Relaxed structures: TiSi

The amount of Ta in TiSi was varied, by putting it in place of one Ti atom in cells of 32, 16 and 8 atoms. In each cell the atoms and the lattice relaxed.

Ta substituting for Ti in TiSi (Pnma), 6.25% Ta, relaxed in PBE (VASP):
32
Lattice="-6.5293 0 -5.0113 6.5311 0 -5.0137 0.0009 -7.2972 -5.0125" pbc="T T T"
Si 0.289 -6.385 -11.803
Si -2.984 -6.385 -10.765
Si 3.548 -6.385 -10.732
Ti -1.15 -4.565 -10.663
Ti -5.38 -6.385 -9.372
Ti 1.147 -6.385 -9.385
Ti 1.148 -2.737 -9.381
Si 2.978 -4.555 -9.293
Si -3.573 -4.548 -9.312
Ta -2.121 -6.385 -8.157
Ti 4.417 -6.385 -8.163
Si -0.266 -4.552 -8.249
Si 6.239 -4.558 -8.248
Ti -2.115 -2.749 -8.164
Ti 4.416 -2.724 -8.165
Si -0.292 -0.914 -8.247
Ti -4.406 -4.565 -6.879
Ti 2.119 -4.554 -6.875
Ti -4.412 -0.919 -6.874
Ti 2.124 -0.908 -6.88
Si 0.309 -6.385 -6.784
Si -6.241 -2.741 -6.782
Si 0.289 -2.731 -6.783
Ti -1.148 -4.566 -5.659
Si -2.969 -2.742 -5.745
Si 3.561 -2.731 -5.746
Ti -1.151 -0.908 -5.651
Ti 5.382 -0.907 -5.66
Ti 1.148 -2.736 -4.368
Si -3.574 -0.925 -4.3
Si 2.977 -0.918 -4.28
Si -0.266 -0.921 -3.236

Ta substituting for Ti in TiSi (Pnma), 12.5% Ta, relaxed in PBE (VASP):
16
Lattice="-0.0016 3.6566 5.0139 -0.0016 -3.6566 5.0139 6.5235 0 -0.0021" pbc="T T T"
Si 6.253 -0.924 1.777
Ta 4.404 0.914 1.865
Ti 2.12 -0.912 3.146
Si 0.299 0.914 3.244
Si 3.543 -2.742 4.273
Si 3.547 0.914 4.299
Ti 5.37 -0.915 4.37
Ti 5.37 2.744 4.37
Ti 1.143 -2.742 5.664
Si 2.952 -0.905 5.728
Ti 1.142 0.914 5.659
Si 2.952 2.733 5.728
Si 6.252 -0.905 6.791
Ti 4.41 0.914 6.873
Ti 2.119 -0.916 8.16
Si 0.287 0.914 8.26

Ta substituting for Ti in TiSi (Pnma), 25% Ta, relaxed in PBE (VASP):
8
Lattice="0 3.6717 0 -0.0042 0 5.0171 6.5114 0 -0.0055" pbc="T T T"
Ti 1.14 0.918 0.65
Si 2.93 2.754 0.697
Si 6.26 2.754 1.778
Ta 4.399 0.918 1.862
Ti 2.119 2.754 3.145
Si 0.297 0.918 3.252
Si 3.53 0.918 4.293
Ti 5.354 2.754 4.37
